Relaxed structures: ScCuZnAl

One point defect at a time was put into ScCuZnAl: Sc-on-Cu antisite; Sc-on-Zn antisite. The perfect cell has 32 atoms. Its lattice was held, and the atoms relaxed.

A neutral Sc-on-Cu antisite in ScCuZnAl (F-43m), 32-atom cell, relaxed in r2SCAN:
{"group": "F-43m", "cell": {"a": 12.496}, "sites": [["Al", "16e", 0.1208, 0.1208, 0.8792], ["Al", "16e", 0.1262, 0.1262, 0.3738], ["Cu", "4c", 0.25, 0.25, 0.25], ["Cu", "24f", 0, 0, 0.2466], ["Sc", "4d", 0.25, 0.25, 0.75], ["Sc", "16e", 0.1184, 0.1184, 0.6184], ["Sc", "16e", 0.1276, 0.1276, 0.1276], ["Zn", "4a", 0, 0, 0], ["Zn", "4b", 0, 0, 0.5], ["Zn", "24g", 0.0073, 0.25, 0.75]]}

A neutral Sc-on-Cu antisite in ScCuZnAl (F-43m), 32-atom cell, relaxed in PBEsol:
{"group": "F-43m", "cell": {"a": 12.431}, "sites": [["Al", "16e", 0.1209, 0.1209, 0.8791], ["Al", "16e", 0.1262, 0.1262, 0.3738], ["Cu", "4c", 0.25, 0.25, 0.25], ["Cu", "24f", 0, 0, 0.2469], ["Sc", "4d", 0.25, 0.25, 0.75], ["Sc", "16e", 0.1187, 0.1187, 0.6187], ["Sc", "16e", 0.1274, 0.1274, 0.1274], ["Zn", "4a", 0, 0, 0], ["Zn", "4b", 0, 0, 0.5], ["Zn", "24g", 0.007, 0.25, 0.75]]}

A neutral Sc-on-Zn antisite in ScCuZnAl (F-43m), 32-atom cell, relaxed in r2SCAN:
{"group": "F-43m", "cell": {"a": 12.496}, "sites": [["Al", "16e", 0.1242, 0.1242, 0.3758], ["Al", "16e", 0.1282, 0.1282, 0.8718], ["Cu", "4c", 0.25, 0.25, 0.25], ["Cu", "4d", 0.25, 0.25, 0.75], ["Cu", "24f", 0, 0, 0.2419], ["Sc", "4a", 0, 0, 0], ["Sc", "16e", 0.1228, 0.1228, 0.6228], ["Sc", "16e", 0.13, 0.13, 0.13], ["Zn", "4b", 0, 0, 0.5], ["Zn", "24g", 0.002, 0.25, 0.75]]}

A neutral Sc-on-Zn antisite in ScCuZnAl (F-43m), 32-atom cell, relaxed in PBEsol:
{"group": "F-43m", "cell": {"a": 12.431}, "sites": [["Al", "16e", 0.1242, 0.1242, 0.3758], ["Al", "16e", 0.128, 0.128, 0.872], ["Cu", "4c", 0.25, 0.25, 0.25], ["Cu", "4d", 0.25, 0.25, 0.75], ["Cu", "24f", 0, 0, 0.2425], ["Sc", "4a", 0, 0, 0], ["Sc", "16e", 0.1231, 0.1231, 0.6231], ["Sc", "16e", 0.1297, 0.1297, 0.1297], ["Zn", "4b", 0, 0, 0.5], ["Zn", "24g", 0.0018, 0.25, 0.75]]}
